Trigonal LiYF2I2 from first principles

This crystal was derived from NaYF2Cl2 (R3m; itself made from CaF2 by substitution) by replacing Cl by I, then replacing Na by Li.

Method
Structure relaxed by PBE+D3(BJ) in a DFT program. Also run on that structure: r2SCAN+rVV10+SOC. Relaxed separately: the machine-learned potential SevenNet-l3i5+D3(BJ).

Computing times, on virtual CPUs of a shared Intel Xeon (Granite Rapids) server
Method | k-points | One run
PBE+D3(BJ) | 7×7×7 | 63 s on 1 CPU
r2SCAN+rVV10+SOC | 7×7×7 | 4.8 min on 2 CPUs
SevenNet-l3i5+D3(BJ) | n/a | under 1 s on 1 CPU
One run is the wall time to compute the 6-atom cell from scratch, at fixed geometry with those k-points, plus any analysis of its bands, orbitals and charges, which differs between methods.

A machine-learned potential finds that this structure, once disturbed, distorts and gains at least 94 meV per atom. The formation energy's elemental references include the I2 molecule. In PBE+D3(BJ), the conduction edge lies off the points of symmetry and was only roughly located, which at times puts the electron mass 10% or more off.

Properties
Property | Method and value
Band gap (eV) | PBE+D3(BJ) gives 1.51, r2SCAN+rVV10+SOC gives 1.37
Formation energy (eV/atom) | PBE+D3(BJ) gives −2.504, SevenNet-l3i5+D3(BJ) gives −2.518
Volume per atom (Å³) | PBE+D3(BJ) gives 25.12, SevenNet-l3i5+D3(BJ) gives 24.24
Harmonic-mean electron mass (m_e) | PBE+D3(BJ) gives 2.833, r2SCAN+rVV10+SOC gives 2.659
Harmonic-mean hole mass (m_e) | PBE+D3(BJ) gives 0.76, r2SCAN+rVV10+SOC gives 0.70

In PBE+D3(BJ) the gap is indirect; the valence edge is mainly I p; the conduction edge is mainly Y d.

Stability
At 0 K, PBE+D3(BJ) finds a vibration that is very soft or unstable.

Structure
The crystal is trigonal (R3m). Its primitive cell in POSCAR format:
LiYF2I2
1.0
2.0624 3.5722 0
-2.0624 3.5722 0
0 -2.3814 10.2297
F Li I Y
2 1 2 1
Direct
0.7108 0.7108 0.1324
0.0986 0.0986 0.2957
0.4933 0.4933 0.48
0.8625 0.8625 0.5874
0.3013 0.3013 0.9038
0.0336 0.0336 0.1007